Computed properties of Fe13Ga3 (Amm2)

The starting structure is a calculated one from the Alexandria database (agm005533167).

r2SCAN: meta-GGA DFT (VASP), gave the structure
PBEsol: plane-wave DFT (VASP), relaxed for itself
PET-OMat-S: machine-learned potential, relaxed for itself

Computing times, on virtual CPUs of a shared Intel Xeon server
Method | k-points | One run
r2SCAN (VASP) | 4×7×7 | not given
r2SCAN (GPAW) | 4×7×7 | 18 min on 8 CPUs
PBEsol (VASP) | 4×7×7 | not given
PET-OMat-S | n/a | under 1 s on 1 CPU
PBEsol+DMFT (w2dynamics) | 8×8×4 | not given
One run is the wall time to compute the 16-atom cell from scratch, at fixed geometry with those k-points, plus any analysis of its bands, orbitals and charges, which differs between methods. DMFT's k-points and times are for primitive cells, which can have fewer atoms, and one run covers its bands and all the iterations of its loop.

r2SCAN tends to overstate a metal's moments. The density of states is a broadened average over interpolated bands, and can be 20% or more from the value at the Fermi level itself. The spins were started parallel, and another order may lie lower.

{"space_group": "Amm2 (No. 38)", "abc_angstrom": [8.19, 5.689, 8.298], "angles": [90, 90, 90], "sites": [["Fe", "2a", 0, 0, 0.0023], ["Fe", "2a", 0, 0, 0.5144], ["Fe", "2b", 0.5, 0, 0.9771], ["Fe", "4c", 0.2527, 0, 0.2526], ["Fe", "4d", 0, 0.2342, 0.2584], ["Fe", "4e", 0.5, 0.2468, 0.2207], ["Fe", "8f", 0.2474, 0.2494, 0.0057], ["Ga", "2b", 0.5, 0, 0.4668], ["Ga", "4c", 0.245, 0, 0.7584]]}

Property | r2SCAN | PBEsol | PET-OMat-S
Formation energy (eV/atom) | −0.092 | −0.086 | −0.065
Spin moment per atom (μB) | 2.11 | 1.75 | n/a
Volume per atom (Å³) | 12.08 | 11.37 | 11.98
Bulk modulus (GPa) | n/a | n/a | 125
Density of states within 0.4 eV of E_F (states/eV per atom) | 0.52 | 0.89 | n/a

It has no band gap in r2SCAN, and the states at the Fermi level are mainly Fe d. Dynamical mean-field theory (PBEsol+DMFT in w2dynamics; U = 6.6 eV and J = 0.82 eV on Fe d) describes the paramagnet at 600 K. Such results depend on U and J. The paramagnet is a bad metal, in which d electrons of Fe scatter too strongly to form quasiparticles, so it has no mass enhancement. It has unscreened d moments of up to 2.3 μB.

At 0 K, PET-OMat-S finds no imaginary vibration in a supercell of 64 atoms.